Relaxed structures: Pb3SnSe4

One point defect at a time was put into Pb3SnSe4: Sn-on-Se antisite (next to 5 Pb and 1 Sn); Sn vacancy. The perfect cell has 32 atoms. Its lattice was held, and the atoms relaxed.

Pb3SnSe4 (P-1), relaxed in r2SCAN:
{"group": "P-1", "cell": {"a": 4.341, "b": 7.519, "c": 7.522, "alpha": 99.61, "beta": 90.0, "gamma": 106.78}, "sites": [["Pb", "1d", 0.5, 0, 0], ["Pb", "2i", 0.2486, 0.4966, 0.2502], ["Se", "2i", 0.1242, 0.2483, 0.8695], ["Se", "2i", 0.3783, 0.7562, 0.6207], ["Sn", "1b", 0, 0, 0.5]]}

Pb3SnSe4 (P-1), relaxed in PBEsol:
{"group": "P-1", "cell": {"a": 4.283, "b": 7.423, "c": 7.425, "alpha": 99.63, "beta": 90.0, "gamma": 106.77}, "sites": [["Pb", "1d", 0.5, 0, 0], ["Pb", "2i", 0.247, 0.4943, 0.2492], ["Se", "2i", 0.1244, 0.2483, 0.8684], ["Se", "2i", 0.3786, 0.7567, 0.6197], ["Sn", "1b", 0, 0, 0.5]]}

A neutral Sn-on-Se antisite (next to 5 Pb and 1 Sn) in Pb3SnSe4 (P-1), 32-atom cell, relaxed in r2SCAN:
32
Lattice="7.1986 -6.5118 -0.0017 5.888 2.1706 7.4057 -1.3105 -8.6824 7.4074" pbc="T T T"
Pb 3.278 -4.342 1.827
Se 1.29 -2.247 2.841
Sn 6.52 -6.424 3.69
Sn -0.475 -4.343 3.666
Se 4.554 -8.675 4.649
Se 4.707 -4.366 4.593
Se 4.649 -0.002 4.597
Pb 9.856 -4.334 5.55
Pb 2.581 -2.132 5.541
Pb 2.68 -6.562 5.564
Se 7.752 -10.815 6.313
Se 0.691 -8.641 6.443
Se 7.904 -6.58 6.416
Se 7.864 -2.201 6.469
Pb 5.876 -13.055 7.383
Pb 5.855 -8.656 7.364
Pb 5.916 -4.285 7.389
Pb 5.87 -0.055 7.394
Se 3.937 -10.856 8.403
Se 3.897 -6.535 8.431
Se 11.162 -4.329 8.379
Sn 3.932 -2.182 8.474
Pb 9.12 -10.797 9.234
Pb 1.96 -8.655 9.234
Pb 9.107 -6.559 9.225
Se 7.121 -8.677 10.235
Se 7.079 -13.113 10.262
Se 7.08 -4.232 10.307
Sn 5.227 -10.866 11.082
Sn 5.192 -6.505 11.107
Se 10.494 -10.88 12.001
Pb 8.54 -8.647 12.921

A neutral Sn-on-Se antisite (next to 5 Pb and 1 Sn) in Pb3SnSe4 (P-1), 32-atom cell, relaxed in PBEsol:
32
Lattice="7.1069 -6.4247 -0.0021 5.8125 2.1416 7.3089 -1.2944 -8.5663 7.311" pbc="T T T"
Pb 3.207 -4.293 1.813
Se 1.241 -2.166 2.767
Sn 6.457 -6.391 3.661
Sn -0.555 -4.285 3.655
Sn 6.459 -2.153 3.65
Se 4.563 -8.563 4.541
Se 4.612 -4.3 4.525
Se 4.597 0.003 4.512
Pb 2.645 -6.459 5.493
Pb 9.741 -4.296 5.496
Pb 2.575 -2.134 5.461
Se 7.705 -10.695 6.292
Se 0.66 -8.555 6.343
Se 7.79 -6.468 6.327
Se 7.774 -2.146 6.35
Pb 5.809 -12.87 7.304
Pb 5.789 -8.541 7.299
Pb 5.833 -4.258 7.291
Pb 5.797 -0.038 7.299
Se 3.88 -10.711 8.27
Se 3.856 -6.43 8.285
Se 11.009 -4.267 8.286
Sn 3.865 -2.145 8.33
Pb 8.977 -10.667 9.112
Pb 1.918 -8.55 9.129
Pb 8.971 -6.439 9.133
Se 7.025 -12.902 10.12
Se 7.011 -8.567 10.092
Se 7 -4.203 10.139
Sn 5.152 -6.403 10.968
Se 10.376 -10.724 11.854
Pb 8.448 -8.551 12.779

A neutral Sn vacancy in Pb3SnSe4 (P-1), 32-atom cell, relaxed in r2SCAN:
{"group": "P-1", "cell": {"a": 9.707, "b": 9.707, "c": 11.488, "alpha": 75.3, "beta": 65.02, "gamma": 72.56}, "sites": [["Pb", "2i", 0.0717, 0.9362, 0.3062], ["Pb", "2i", 0.1348, 0.369, 0.1204], ["Pb", "2i", 0.1825, 0.816, 0.9386], ["Pb", "2i", 0.3191, 0.692, 0.5542], ["Pb", "2i", 0.3772, 0.125, 0.3686], ["Pb", "2i", 0.437, 0.5634, 0.1825], ["Se", "2i", 0.0286, 0.2167, 0.4163], ["Se", "2i", 0.0782, 0.6589, 0.225], ["Se", "2i", 0.1549, 0.1007, 0.0176], ["Se", "2i", 0.225, 0.5137, 0.8442], ["Se", "2i", 0.2706, 0.9814, 0.6616], ["Se", "2i", 0.3351, 0.408, 0.4785], ["Se", "2i", 0.4211, 0.8424, 0.2862], ["Se", "2i", 0.4639, 0.2914, 0.0971], ["Sn", "1g", 0, 0.5, 0.5], ["Sn", "2i", 0.2538, 0.2485, 0.7527]]}

A neutral Sn vacancy in Pb3SnSe4 (P-1), 32-atom cell, relaxed in PBEsol:
{"group": "P-1", "cell": {"a": 9.58, "b": 9.581, "c": 11.336, "alpha": 75.3, "beta": 65.04, "gamma": 72.54}, "sites": [["Pb", "2i", 0.0763, 0.9387, 0.3032], ["Pb", "2i", 0.1332, 0.3695, 0.1222], ["Pb", "2i", 0.1837, 0.813, 0.9379], ["Pb", "2i", 0.3168, 0.6935, 0.5563], ["Pb", "2i", 0.3782, 0.1252, 0.3688], ["Pb", "2i", 0.4359, 0.5625, 0.1841], ["Se", "2i", 0.0289, 0.2181, 0.4147], ["Se", "2i", 0.0807, 0.6583, 0.2251], ["Se", "2i", 0.1558, 0.0993, 0.0205], ["Se", "2i", 0.2219, 0.5191, 0.8433], ["Se", "2i", 0.2718, 0.9803, 0.66], ["Se", "2i", 0.3351, 0.4067, 0.4778], ["Se", "2i", 0.4195, 0.8419, 0.284], ["Se", "2i", 0.467, 0.2882, 0.0951], ["Sn", "1g", 0, 0.5, 0.5], ["Sn", "2i", 0.2537, 0.2489, 0.7523]]}
